Relaxed structures from a DFT study of P on W's site in WO3 (P21/c)

They can include metastable forms and reference structures, such as a clean host or a free molecule. Learned potentials proposed many of the starting structures, and made any amorphous part.

A periodic cell (48 O and 16 W atoms), relaxed in r2SCAN:
64
Lattice="0 -10.3897 0 10.5708 0 0.0118 5.0934 -5.1948 7.7434" pbc="T T T"
O 3.974 -6.825 0.055
O 9.26 -6.826 0.061
O 3.974 -1.631 0.055
O 9.26 -1.63 0.061
O 2.436 -10.551 1.692
O 7.721 -10.551 1.697
O 5.029 -10.182 1.685
O 10.315 -10.182 1.69
W 1.247 -9.169 1.66
W 6.532 -9.169 1.666
O 2.436 -5.356 1.691
O 7.721 -5.356 1.697
O 5.029 -4.987 1.684
O 10.315 -4.987 1.69
W 1.247 -3.974 1.66
W 6.532 -3.974 1.666
W 3.927 -11.774 2.215
W 9.212 -11.774 2.221
O 2.779 -7.975 2.207
O 8.064 -7.975 2.213
O 5.472 -7.567 2.191
O 10.758 -7.567 2.197
W 3.927 -6.579 2.215
W 9.212 -6.579 2.221
O 2.779 -2.78 2.207
O 8.064 -2.78 2.212
O 5.472 -2.372 2.191
O 10.758 -2.372 2.197
O 6.492 -9.429 3.829
O 11.777 -9.429 3.835
O 6.492 -4.234 3.829
O 11.777 -4.234 3.835
O 3.887 -11.351 3.921
O 9.173 -11.35 3.926
O 3.887 -6.156 3.921
O 9.172 -6.156 3.926
O 7.6 -12.804 5.543
O 12.886 -12.805 5.549
W 6.452 -9.006 5.535
W 11.737 -9.005 5.541
O 7.6 -7.61 5.543
O 12.886 -7.61 5.549
W 6.452 -3.811 5.535
W 11.737 -3.811 5.541
O 4.907 -13.213 5.559
O 10.192 -13.213 5.565
O 4.907 -8.018 5.559
O 10.192 -8.018 5.565
W 9.132 -11.611 6.089
W 14.417 -11.611 6.095
O 5.35 -10.598 6.065
O 10.635 -10.598 6.071
O 7.943 -10.228 6.058
O 13.229 -10.228 6.064
W 9.132 -6.416 6.089
W 14.417 -6.416 6.095
O 5.35 -5.403 6.065
O 10.635 -5.403 6.071
O 7.943 -5.034 6.058
O 13.229 -5.034 6.064
O 6.405 -13.954 7.694
O 11.69 -13.954 7.7
O 6.404 -8.759 7.694
O 11.69 -8.759 7.7

A periodic cell (48 O, 1 P and 15 W atoms, charge +1), relaxed in r2SCAN:
64
Lattice="0 -10.3897 0 10.5708 0 0.0118 5.0934 -5.1948 7.7434" pbc="T T T"
O 3.819 -6.929 0.145
O 9.268 -6.854 0.056
O 6.672 -3.416 0.128
O 3.93 -1.62 0.086
O 9.268 -1.581 0.051
P 11.367 -8.836 1.332
O 2.531 -10.46 1.428
O 5.143 -10.257 1.643
O 10.455 -10.039 1.609
O 7.841 -10.528 1.739
W 6.586 -9.19 1.654
O 2.425 -5.479 1.732
O 10.362 -4.999 1.659
O 5.117 -4.906 1.742
W 1.306 -4.006 1.661
O 7.752 -5.302 1.774
W 6.746 -3.646 1.854
O 2.235 -9.148 1.99
O 5.391 -7.65 2.089
O 10.848 -7.624 2.07
W 4.146 -6.317 2.098
O 10.804 -2.357 2.099
W 3.864 -11.692 2.189
W 9.443 -11.563 2.202
O 8.066 -7.932 2.212
W 9.126 -6.476 2.175
O 2.784 -2.776 2.199
O 8.197 -2.666 2.299
O 5.459 -2.345 2.305
O 6.504 -9.412 3.795
O 3.896 -6.279 3.836
O 6.526 -4.206 3.85
O 11.744 -4.198 3.809
O 9.373 -11.299 3.923
O 3.753 -11.184 3.856
O 9.257 -6.178 3.892
O 11.608 -9.667 4.109
O 4.854 -13.144 5.408
O 12.867 -12.775 5.518
W 6.577 -9.091 5.519
O 7.601 -7.611 5.515
W 11.858 -3.89 5.539
O 7.585 -12.807 5.569
O 4.944 -8.055 5.633
O 12.877 -7.632 5.556
W 6.368 -3.762 5.567
O 10.206 -13.194 5.666
W 11.666 -9.016 5.672
O 10.15 -7.981 5.669
O 13.213 -5.058 5.938
O 5.314 -10.592 6.028
O 7.943 -10.279 5.975
W 14.464 -6.576 6.05
O 5.268 -5.387 5.98
W 14.37 -11.571 6.101
W 9.094 -6.376 6.118
O 10.582 -5.351 6.092
O 7.869 -5.038 6.075
W 9.19 -11.741 6.165
O 13.187 -10.214 6.224
O 10.548 -10.581 6.377
O 6.123 -13.836 7.602
O 11.796 -13.99 7.692
O 6.515 -8.835 7.697

A periodic cell (48 O, 1 P and 15 W atoms, charge +3), relaxed in r2SCAN:
64
Lattice="0 -10.3897 0 10.5708 0 0.0118 5.0934 -5.1948 7.7434" pbc="T T T"
O 1.261 -8.599 0.028
O 3.868 -6.72 0.018
O 4.024 -1.7 0.021
O 9.174 -1.519 0.106
O 6.683 -3.507 0.188
P 1.206 -8.388 1.517
O 2.487 -10.701 1.568
O 5.148 -10.318 1.611
W 6.524 -9.184 1.647
O 10.219 -4.888 1.634
W 1.186 -3.939 1.635
O 2.32 -5.438 1.741
O 7.606 -5.384 1.696
O 7.898 -10.477 1.762
O 4.931 -4.993 1.79
O 10.778 -7.371 1.98
O 10.776 -2.268 2.007
O 2.572 -8.089 2.113
O 5.297 -7.659 2.054
W 9.118 -11.873 2.225
O 8.039 -7.921 2.179
W 3.822 -6.574 2.159
W 9.063 -6.457 2.154
W 6.404 -4.048 2.18
O 2.838 -2.896 2.2
O 5.572 -2.401 2.236
W 3.925 -1.465 2.161
O 11.162 -9.709 2.255
O 8.118 -2.909 2.389
O 12.25 -10.505 2.75
O 3.867 -11.39 3.842
O 6.411 -9.328 3.782
O 11.66 -4.137 3.787
O 9.268 -11.381 3.909
O 3.821 -6.292 3.875
O 9.163 -6.154 3.874
O 6.454 -4.329 3.961
O 7.565 -12.807 5.546
O 12.844 -12.77 5.507
W 6.4 -8.957 5.501
O 7.587 -7.575 5.522
W 11.685 -3.766 5.504
O 4.914 -13.217 5.594
O 10.147 -13.184 5.635
O 10.247 -8.074 5.553
O 4.871 -7.965 5.624
O 12.823 -7.588 5.637
W 6.58 -14.257 5.853
O 7.906 -10.202 5.924
W 14.479 -11.73 6.018
W 9.116 -11.542 6.043
O 5.29 -10.564 5.992
O 13.181 -10.197 5.953
W 9.24 -6.59 6.035
O 10.593 -5.405 6.022
O 13.192 -5.002 5.96
O 10.626 -10.535 6.086
W 14.368 -6.371 6.117
O 5.3 -5.368 6.141
O 7.934 -5.028 6.099
W 11.853 -8.993 6.2
O 11.736 -13.998 7.687
O 14.287 -11.961 7.746
O 6.454 -8.816 7.665

A periodic cell (48 O, 1 P and 15 W atoms, atomic moments summing to 0.9 μB), relaxed in r2SCAN:
64
Lattice="0 -10.3897 0 10.5708 0 0.0118 5.0934 -5.1948 7.7434" pbc="T T T"
O 9.227 -6.867 0.038
O 3.963 -6.846 0.04
O 6.546 -3.646 0.111
O 3.852 -1.567 0.064
O 9.357 -1.539 0.082
P 1.298 -9.097 1.427
O 5.156 -10.32 1.614
O 7.941 -10.348 1.629
W 6.543 -9.132 1.64
O 2.584 -5.228 1.635
O 10.49 -5.189 1.63
W 1.258 -3.943 1.632
O 2.371 -10.27 1.671
O 10.735 -10.215 1.716
O 7.9 -5.277 1.816
O 5.151 -5.223 1.837
W 6.549 -4.077 1.811
O 2.468 -7.98 1.972
O 10.705 -7.932 1.997
W 3.892 -11.724 2.192
W 9.208 -11.725 2.195
O 7.935 -7.85 2.219
O 5.247 -7.781 2.2
W 3.779 -6.673 2.157
W 9.333 -6.688 2.165
O 2.582 -2.598 2.194
O 7.931 -2.574 2.208
O 5.244 -2.508 2.226
O 10.607 -2.526 2.193
O 6.513 -9.469 3.811
O 11.797 -4.262 3.819
O 3.868 -11.271 3.895
O 9.208 -11.288 3.902
O 3.672 -6.334 3.872
O 9.409 -6.312 3.876
O 6.538 -4.14 3.882
O 11.829 -9.371 3.976
O 4.892 -13.19 5.546
O 10.183 -13.209 5.521
O 12.867 -12.781 5.503
W 6.45 -8.991 5.502
O 4.901 -8.022 5.537
O 7.591 -7.598 5.487
W 11.732 -3.795 5.51
O 7.582 -12.755 5.577
W 11.731 -9.02 5.643
W 6.445 -3.78 5.625
O 10.158 -8.041 5.705
O 12.857 -7.583 5.755
O 5.33 -5.416 5.924
O 7.973 -5.033 5.949
W 9.122 -11.598 6.079
W 14.419 -11.599 6.082
O 5.354 -10.595 6.079
O 10.649 -10.632 6.11
O 7.962 -10.194 6.075
O 13.241 -10.219 6.136
W 9.147 -6.419 6.09
W 14.392 -6.41 6.092
O 10.642 -5.391 6.111
O 13.244 -4.989 6.074
O 6.374 -13.993 7.667
O 11.666 -13.88 7.694
O 6.383 -8.718 7.679

A periodic cell (48 O, 1 P and 15 W atoms, charge +1), relaxed in r2SCAN:
64
Lattice="0 -10.3897 0 10.5708 0 0.0118 5.0934 -5.1948 7.7434" pbc="T T T"
O 4.041 -1.536 0.028
O 3.915 -6.821 0.075
O 6.523 -3.438 0.1
O 9.281 -1.572 0.063
O 9.521 -6.899 0.185
P 1.119 -9.508 1.262
O 7.666 -10.563 1.64
O 2.205 -10.544 1.569
O 10.327 -10.035 1.666
W 6.642 -9.089 1.676
O 2.355 -5.409 1.657
O 7.574 -5.302 1.718
W 1.369 -3.885 1.66
O 4.931 -10.08 1.8
O 10.309 -4.982 1.759
O 4.938 -4.873 1.755
W 6.34 -3.672 1.815
O 8.065 -7.943 2.023
W 9 -6.251 2.063
O 2.767 -2.721 2.052
W 9.231 -11.728 2.196
W 3.793 -11.465 2.182
O 11.935 -8.176 2.172
O 2.804 -8.059 2.161
O 5.389 -7.543 2.199
W 3.936 -6.484 2.197
O 8.029 -2.715 2.23
O 10.71 -2.368 2.177
O 5.334 -2.222 2.277
O 6.545 -9.359 3.787
O 9.197 -6.307 3.805
O 6.49 -4.186 3.812
O 11.854 -4.107 3.814
O 3.693 -11.292 3.912
O 9.167 -11.29 3.896
O 3.757 -6.133 3.903
O 11.91 -9.788 4.087
O 10.169 -13.17 5.526
W 6.422 -8.97 5.507
O 4.901 -8.008 5.521
W 11.699 -3.76 5.535
O 4.905 -13.221 5.568
O 7.569 -12.82 5.598
O 10.25 -8.079 5.617
O 12.904 -7.659 5.597
O 7.606 -7.603 5.588
W 6.594 -3.967 5.573
O 12.88 -12.778 5.712
W 11.904 -9.218 5.684
O 5.304 -5.444 5.923
O 10.643 -5.397 5.938
O 7.992 -5.077 5.895
O 5.357 -10.609 5.985
W 9.28 -6.593 6.024
W 9.07 -11.59 6.117
O 7.915 -10.204 6.065
W 14.327 -6.404 6.074
O 13.186 -5.005 6.092
W 14.55 -11.764 6.154
O 10.595 -10.611 6.231
O 13.294 -10.286 6.336
O 6.333 -14.193 7.607
O 11.561 -13.985 7.702
O 6.349 -8.77 7.683

A periodic cell (48 O, 1 P and 15 W atoms, charge +1), relaxed in r2SCAN:
64
Lattice="0 -10.3897 0 10.5708 0 0.0118 5.0934 -5.1948 7.7434" pbc="T T T"
O 3.935 -6.86 0.031
O 9.288 -6.837 0.011
O 9.25 -1.703 0.07
O 6.686 -3.559 0.173
O 3.741 -1.41 0.209
P 1.434 -8.511 1.322
O 10.288 -10.158 1.479
O 7.801 -10.584 1.734
O 5.079 -10.277 1.665
O 1.178 -10.064 1.674
W 6.49 -9.14 1.667
O 2.432 -5.427 1.726
O 10.343 -5.045 1.692
W 1.204 -3.933 1.668
O 7.795 -5.495 1.759
O 5.086 -5.052 1.756
W 6.751 -4.027 1.849
O 2.762 -8.157 1.963
O 10.916 -7.655 2.007
O 5.45 -7.657 2.104
W 3.941 -6.452 2.128
O 10.798 -2.379 2.124
W 9.247 -11.674 2.206
O 8.144 -8.055 2.158
W 9.283 -6.677 2.185
O 2.816 -2.827 2.166
W 4.069 -1.519 2.206
O 8.144 -2.84 2.321
O 5.535 -2.458 2.401
O 3.74 -11.255 3.805
O 6.54 -9.409 3.797
O 11.782 -4.249 3.815
O 9.336 -11.326 3.919
O 3.882 -6.303 3.864
O 9.319 -6.347 3.9
O 6.495 -4.335 3.882
O 11.536 -9.307 4.043
O 4.87 -13.151 5.426
O 7.609 -12.782 5.401
O 12.864 -12.788 5.52
W 6.593 -9.097 5.526
W 11.869 -3.908 5.538
O 10.221 -13.24 5.606
O 4.962 -8.015 5.608
O 7.601 -7.589 5.568
O 12.867 -7.57 5.635
W 6.406 -3.726 5.555
W 11.681 -8.952 5.688
O 5.311 -10.576 5.978
O 7.959 -10.256 5.977
O 10.117 -7.985 5.952
O 13.235 -5.053 5.99
O 7.916 -4.99 6.022
W 9.243 -11.732 6.058
W 14.368 -11.566 6.053
O 13.193 -10.197 6.121
W 14.51 -6.551 6.106
O 10.583 -5.388 6.109
O 5.294 -5.334 6.131
O 10.623 -10.601 6.223
W 9.073 -6.366 6.18
O 6.453 -13.572 7.581
O 11.745 -14.01 7.698
O 6.445 -8.835 7.692

A periodic cell (48 O, 1 P and 15 W atoms, charge -1), relaxed in r2SCAN:
64
Lattice="0 -10.3897 0 10.5708 0 0.0118 5.0934 -5.1948 7.7434" pbc="T T T"
O 9.295 -6.912 0.022
O 3.782 -1.43 0.029
O 3.939 -6.897 0.059
O 6.763 -3.471 0.067
P 0.873 -9.281 1.281
O 10.315 -10.323 1.382
O 7.676 -10.618 1.638
O 4.955 -10.104 1.637
W 6.579 -9.156 1.63
O 10.582 -5.253 1.628
O 5.229 -5.027 1.577
W 1.332 -4.006 1.616
O 2.135 -10.199 1.742
O 2.693 -5.191 1.699
W 6.365 -3.681 1.769
O 7.928 -5.405 1.862
O 10.917 -8.045 1.987
W 3.596 -11.395 2.105
O 8.139 -8.093 2.147
W 9.202 -6.593 2.131
O 2.59 -2.519 2.13
O 10.641 -2.549 2.113
O 5.225 -2.31 2.073
W 9.231 -11.781 2.172
O 5.599 -7.576 2.18
O 2.911 -7.89 2.343
W 4.013 -6.594 2.255
O 8.005 -2.723 2.346
O 3.782 -11.21 3.84
O 6.501 -9.488 3.786
O 6.412 -4.19 3.816
O 11.811 -4.236 3.799
O 9.293 -11.3 3.861
O 9.434 -6.404 3.875
O 11.658 -9.61 4.039
O 4.027 -6.079 3.953
O 12.9 -7.62 5.442
O 4.876 -13.218 5.495
O 10.197 -13.223 5.53
O 7.583 -12.823 5.533
O 12.874 -12.787 5.502
W 6.482 -9.037 5.486
O 4.939 -8.056 5.534
O 7.626 -7.644 5.47
W 11.763 -3.82 5.507
W 11.795 -9.06 5.639
W 6.465 -3.846 5.561
O 10.194 -8.057 5.813
O 7.972 -5.067 5.801
O 5.368 -10.637 6.032
O 7.963 -10.261 6.015
W 9.174 -6.457 6.029
W 14.405 -6.454 6.039
O 13.226 -5.034 6.032
W 14.458 -11.664 6.063
W 9.162 -11.644 6.115
O 13.267 -10.246 6.133
O 5.344 -5.45 6.083
O 10.64 -5.397 6.06
O 10.636 -10.631 6.249
O 6.375 -14.088 7.611
O 6.456 -8.808 7.644
O 11.709 -13.951 7.66
O 14.26 -6.934 7.731

A periodic cell (120 O, 1 P and 39 W atoms, charge -1), relaxed in r2SCAN:
160
Lattice="5.0934 -10.3897 7.7434 -10.3788 -5.1948 -7.7494 5.4774 -10.3897 -7.7316" pbc="T T T"
P -4.028 -14.458 -14.152
O -1.136 -16.372 -11.589
O -6.053 -11.541 -11.609
O -3.795 -14.771 -11.451
O -2.563 -12.774 -9.976
O 0.014 -18.367 -9.9
O -2.576 -17.975 -9.917
W -3.703 -14.198 -9.852
W 1.532 -14.188 -9.938
O 0.013 -13.186 -9.861
O -5.276 -13.214 -9.766
O -7.479 -10.221 -9.553
W -1.051 -21.988 -9.406
O -2.223 -20.593 -9.435
W -1.057 -16.8 -9.35
O 0.457 -15.799 -9.393
W -6.306 -11.625 -9.378
W -1.075 -11.572 -9.387
O -4.814 -10.581 -9.361
O -2.239 -10.167 -9.397
O -2.21 -15.393 -9.311
O 0.459 -10.577 -9.331
O -4.84 -15.793 -9.244
O 1.547 -19.152 -7.761
O 1.546 -13.944 -7.779
O -1.112 -22.442 -7.695
O -1.118 -17.251 -7.659
O -3.694 -13.908 -7.689
O 4.062 -12.06 -7.712
O -1.214 -11.998 -7.679
O -6.466 -11.947 -7.661
O -3.781 -8.659 -7.731
O -6.571 -6.664 -7.659
O 5.174 -10.223 -6.289
O 0.086 -20.74 -6.075
W 1.505 -19.583 -6.053
O -0.015 -15.43 -6.072
O 5.279 -15.372 -6.065
W 1.363 -14.228 -6.051
O -5.319 -10.153 -6.066
O -0.061 -10.197 -6.095
W 1.424 -9.185 -6.066
O 2.723 -20.916 -6.001
O -2.617 -15.772 -5.998
O 2.671 -15.699 -5.953
W -3.797 -14.38 -6.005
O 2.608 -10.569 -6.016
W -4.038 -8.877 -6.004
O -8.26 -5.008 -5.984
O -2.699 -10.499 -5.941
O 0.516 -23.546 -5.702
W -1.088 -22.256 -5.579
O 0.364 -18.043 -5.564
O 0.326 -12.777 -5.635
O 5.626 -12.774 -5.601
O 0.345 -7.598 -5.563
O -5.115 -7.467 -5.609
W -6.782 -6.206 -5.582
O -2.298 -18.363 -5.481
O 2.964 -18.346 -5.491
W -1.121 -16.975 -5.503
W 4.046 -16.89 -5.513
O 2.958 -13.136 -5.485
O -4.906 -12.769 -5.538
W 4.119 -11.753 -5.532
W -6.407 -11.745 -5.498
W -1.36 -11.631 -5.535
O 3.01 -8.018 -5.532
O -2.37 -7.919 -5.481
O -7.736 -7.73 -5.55
W -1.164 -6.551 -5.517
O -2.317 -13.172 -5.442
O 3.132 -23.516 -5.329
O 1.371 -19.784 -3.874
O -3.923 -14.606 -3.867
O 1.35 -14.592 -3.901
O 6.684 -14.558 -3.892
O 1.363 -9.397 -3.907
O -3.937 -9.347 -3.909
O -3.95 -4.227 -3.913
O -1.124 -16.557 -3.797
O 4.131 -16.552 -3.787
O -6.436 -11.308 -3.79
O -1.199 -11.324 -3.807
O 4.159 -11.329 -3.824
O -1.155 -6.14 -3.809
O 4.198 -21.634 -3.743
O -2.789 -2.41 -2.254
W 1.35 -19.37 -2.165
W 6.636 -19.389 -2.185
O -2.773 -17.979 -2.208
O 2.501 -17.97 -2.182
O 7.781 -17.978 -2.176
W -3.952 -14.176 -2.152
W 1.364 -14.178 -2.196
W 6.653 -14.188 -2.178
O -5.497 -13.187 -2.195
O -2.802 -12.78 -2.162
O 2.515 -12.794 -2.225
W -3.92 -8.984 -2.187
W 1.365 -8.978 -2.194
O -2.774 -7.588 -2.189
O 2.527 -7.588 -2.225
W 1.379 -3.804 -2.195
O -0.195 -18.383 -2.08
O 5.098 -18.388 -2.108
O -0.18 -13.183 -2.135
O 5.125 -13.188 -2.104
O -0.174 -7.985 -2.135
O -0.169 -2.83 -2.137
O -2.405 -15.372 -1.766
O 8.149 -20.597 -1.723
O -5.039 -15.814 -1.67
O 2.869 -15.388 -1.702
O -2.429 -10.194 -1.711
O 2.868 -10.199 -1.731
O -2.413 -4.993 -1.723
W -1.258 -16.759 -1.645
W 4.039 -16.787 -1.642
O 0.268 -15.781 -1.621
O 5.557 -15.777 -1.638
W -1.241 -11.592 -1.635
W 4.045 -11.582 -1.631
O -5.019 -10.581 -1.645
O 0.26 -10.566 -1.64
W -1.242 -6.381 -1.645
O 0.284 -5.398 -1.635
O -4.042 -14.022 -0.073
O 1.427 -8.712 -0.06
O 1.396 -3.586 -0.06
O 6.644 -19.138 -0.019
O 6.724 -14.019 0.001
O 1.361 -13.943 -0.036
O 3.933 -17.183 0.071
O -1.332 -11.989 0.068
O 3.863 -12.023 0.062
O -1.367 -6.78 0.059
O -0.182 -10.14 1.587
O 2.424 -15.731 1.745
O 5.097 -15.422 1.675
O -0.328 -15.278 1.657
W 6.586 -14.365 1.719
W 1.252 -14.311 1.678
O 5.087 -10.212 1.679
W 1.234 -9.082 1.656
W 1.267 -3.947 1.662
O 7.842 -15.798 1.834
O 2.49 -10.502 1.776
O 2.512 -5.252 1.781
O 5.471 -12.812 2.097
O 0.168 -7.544 2.11
O 2.806 -13.185 2.232
O 0.301 -12.708 2.174
W 3.909 -11.747 2.2
W -1.316 -11.772 2.291
O 2.786 -7.893 2.26
O 6.462 -14.605 3.833
O 1.163 -9.372 3.833
O 3.95 -11.394 3.921
W 3.829 -11.621 6.069

A periodic cell (120 O and 40 W atoms), relaxed in r2SCAN:
160
Lattice="5.0934 -10.3897 7.7434 -10.3788 -5.1948 -7.7494 5.4774 -10.3897 -7.7316" pbc="T T T"
W -3.651 -14.373 -13.821
O -3.698 -14.611 -11.66
O -1.011 -16.559 -11.559
O -6.296 -11.364 -11.565
W -3.737 -14.197 -9.951
O 0.021 -18.391 -9.911
O -2.578 -18.001 -9.935
W 1.549 -14.197 -9.945
O -5.264 -13.197 -9.917
O 0.022 -13.196 -9.911
O -2.578 -12.806 -9.935
W -1.058 -21.991 -9.398
O -2.227 -20.599 -9.436
W -1.058 -16.796 -9.398
O -4.825 -15.793 -9.417
O 0.461 -15.792 -9.411
O -2.227 -15.404 -9.436
W -6.344 -11.601 -9.404
W -1.059 -11.602 -9.398
O -4.825 -10.598 -9.418
O -7.513 -10.21 -9.442
O -2.227 -10.209 -9.435
O 1.519 -19.154 -7.784
O -3.766 -13.96 -7.79
O 1.519 -13.959 -7.784
O -3.766 -8.764 -7.79
O -1.134 -22.404 -7.692
O -1.135 -17.209 -7.692
O -6.42 -12.015 -7.698
O -1.135 -12.015 -7.691
O 4.15 -12.014 -7.686
O -6.42 -6.819 -7.698
O -0.076 -20.571 -6.064
W 1.443 -19.568 -6.078
O -0.076 -15.376 -6.064
O 5.209 -15.377 -6.057
W -3.843 -14.373 -6.083
W 1.443 -14.373 -6.077
O -5.362 -10.182 -6.07
O -0.076 -10.182 -6.064
O 5.209 -10.181 -6.058
W -3.843 -9.178 -6.084
W 1.442 -9.178 -6.077
O -7.96 -5.376 -6.051
O -5.362 -4.987 -6.07
O 2.611 -20.96 -6.041
O -2.675 -15.765 -6.045
O 2.611 -15.765 -6.04
O -2.675 -10.571 -6.047
O 2.611 -10.57 -6.039
O 0.363 -23.168 -5.565
O 0.363 -17.973 -5.565
O -4.922 -12.778 -5.571
O 0.363 -12.778 -5.564
O 5.648 -12.777 -5.558
O -7.609 -7.974 -5.552
O -4.923 -7.583 -5.571
O 0.363 -7.583 -5.564
O 2.962 -23.559 -5.54
W -1.164 -22.167 -5.53
O -2.323 -18.364 -5.546
O 2.962 -18.364 -5.54
W -1.164 -16.972 -5.53
W 4.121 -16.972 -5.523
O -2.324 -13.169 -5.546
O 2.962 -13.168 -5.54
W -6.449 -11.777 -5.536
W -1.165 -11.778 -5.53
W 4.121 -11.777 -5.524
O -2.324 -7.974 -5.546
O 2.962 -7.974 -5.54
W -6.45 -6.583 -5.536
W -1.164 -6.583 -5.529
O 1.396 -19.805 -3.917
O -3.89 -14.611 -3.922
O 1.397 -14.61 -3.916
O 6.68 -14.61 -3.91
O -3.89 -9.416 -3.923
O 1.395 -9.415 -3.916
O -3.889 -4.221 -3.922
O 4.081 -21.753 -3.815
O -1.203 -16.559 -3.821
O 4.082 -16.558 -3.815
O -6.488 -11.364 -3.827
O -1.205 -11.364 -3.821
O 4.083 -11.363 -3.815
O -1.204 -6.169 -3.821
W 1.357 -19.392 -2.209
W 6.642 -19.392 -2.202
O -0.171 -18.391 -2.174
O 5.115 -18.391 -2.167
O -2.77 -18.001 -2.198
O 2.516 -18 -2.192
O 7.801 -18 -2.185
W -3.929 -14.197 -2.214
W 1.357 -14.197 -2.208
W 6.642 -14.197 -2.202
O -5.456 -13.197 -2.179
O -0.17 -13.196 -2.174
O 5.114 -13.196 -2.167
O -2.77 -12.806 -2.197
O 2.516 -12.805 -2.192
W -3.929 -9.002 -2.214
W 1.356 -9.002 -2.208
O -0.171 -8.002 -2.172
O -2.77 -7.611 -2.198
O 2.516 -7.611 -2.191
W 1.356 -3.807 -2.208
O -0.171 -2.807 -2.173
O -2.77 -2.415 -2.198
O 5.554 -20.988 -1.668
O 8.152 -20.599 -1.686
W -1.25 -16.796 -1.661
W 4.035 -16.796 -1.654
O -5.017 -15.793 -1.679
O 0.269 -15.792 -1.674
O 5.554 -15.793 -1.667
O -2.419 -15.404 -1.698
O 2.867 -15.404 -1.691
W -1.251 -11.602 -1.66
W 4.035 -11.601 -1.654
O -5.017 -10.598 -1.68
O 0.268 -10.598 -1.674
O -2.419 -10.209 -1.698
O 2.867 -10.209 -1.692
W -1.251 -6.407 -1.66
O 0.268 -5.403 -1.673
O -2.419 -5.014 -1.697
O -3.958 -13.96 -0.052
O 6.612 -19.155 -0.04
O 1.327 -13.959 -0.046
O 6.612 -13.96 -0.04
O -1.327 -12.015 0.046
O 1.327 -8.765 -0.046
O -1.327 -6.82 0.046
O 1.327 -3.57 -0.046
O 3.958 -17.21 0.052
O 3.958 -12.014 0.052
O 2.419 -15.765 1.698
O 7.705 -15.765 1.704
O 5.017 -15.377 1.68
W 1.251 -14.373 1.66
W 6.536 -14.373 1.667
O 2.419 -10.57 1.698
O -0.269 -10.182 1.674
O 5.017 -10.181 1.679
W 1.25 -9.178 1.661
O 2.419 -5.375 1.698
W 1.251 -3.983 1.661
O 2.77 -13.168 2.197
O 0.17 -12.778 2.174
O 5.456 -12.777 2.179
W -1.357 -11.778 2.208
W 3.929 -11.777 2.214
O 2.77 -7.974 2.198
O 0.171 -7.583 2.174
O 6.488 -14.61 3.827
O 1.203 -9.415 3.821
O 3.891 -11.363 3.922
W 3.843 -11.601 6.083
